Relaxed structures: Mg5ZnO6

Biaxial strain was applied to Mg5ZnO6 in the (010) plane. Positive strain is tensile. Indices refer to the conventional cell of the ordered crystal (C2/m). On the cubic axes of the simpler crystal in which Mg and Zn aren't told apart, (010) is of the type {110}. The atoms and the rest of the lattice relaxed, so that the only stress is the imposed one.

Mg5ZnO6 (C2/m), -1.5% biaxial strain in the (010) plane, relaxed in PBE (VASP):
{"group": "C2/m", "cell": {"a": 15.422, "b": 3.039, "c": 5.141, "beta": 109.46}, "sites": [["Mg", "2a", 0, 0, 0], ["Mg", "4i", 0.1663, 0, 0.4996], ["Mg", "4i", 0.1677, 0.5, 0.0008], ["O", "4i", 0.0843, 0.5, 0.2466], ["O", "4i", 0.0859, 0, 0.7574], ["O", "4i", 0.2496, 0.5, 0.7488], ["Zn", "2d", 0, 0.5, 0.5]]}

Mg5ZnO6 (C2/m), -0.75% biaxial strain in the (010) plane, relaxed in PBE (VASP):
{"group": "C2/m", "cell": {"a": 15.54, "b": 3.027, "c": 5.18, "beta": 109.46}, "sites": [["Mg", "2a", 0, 0, 0], ["Mg", "4i", 0.1663, 0, 0.4996], ["Mg", "4i", 0.1677, 0.5, 0.001], ["O", "4i", 0.0843, 0.5, 0.2465], ["O", "4i", 0.0859, 0, 0.7572], ["O", "4i", 0.2496, 0.5, 0.7489], ["Zn", "2d", 0, 0.5, 0.5]]}

Mg5ZnO6 (C2/m), +0.75% biaxial strain in the (010) plane, relaxed in PBE (VASP):
{"group": "C2/m", "cell": {"a": 15.774, "b": 3.005, "c": 5.258, "beta": 109.46}, "sites": [["Mg", "2a", 0, 0, 0], ["Mg", "4i", 0.1662, 0, 0.4996], ["Mg", "4i", 0.1678, 0.5, 0.0014], ["O", "4i", 0.0844, 0.5, 0.2464], ["O", "4i", 0.0858, 0, 0.7568], ["O", "4i", 0.2495, 0.5, 0.749], ["Zn", "2d", 0, 0.5, 0.5]]}

Mg5ZnO6 (C2/m), +1.5% biaxial strain in the (010) plane, relaxed in PBE (VASP):
{"group": "C2/m", "cell": {"a": 15.892, "b": 2.996, "c": 5.297, "beta": 109.46}, "sites": [["Mg", "2a", 0, 0, 0], ["Mg", "4i", 0.1662, 0, 0.4997], ["Mg", "4i", 0.1678, 0.5, 0.0016], ["O", "4i", 0.0844, 0.5, 0.2463], ["O", "4i", 0.0857, 0, 0.7566], ["O", "4i", 0.2495, 0.5, 0.7491], ["Zn", "2d", 0, 0.5, 0.5]]}

Mg5ZnO6 (C2/m), +1.5% biaxial strain in the (010) plane, other dimensions held, relaxed in PBE (VASP):
{"group": "C2/m", "cell": {"a": 15.892, "b": 3.016, "c": 5.297, "beta": 109.46}, "sites": [["Mg", "2a", 0, 0, 0], ["Mg", "4i", 0.1662, 0, 0.4997], ["Mg", "4i", 0.1678, 0.5, 0.0014], ["O", "4i", 0.0844, 0.5, 0.2464], ["O", "4i", 0.0857, 0, 0.7565], ["O", "4i", 0.2495, 0.5, 0.7491], ["Zn", "2d", 0, 0.5, 0.5]]}
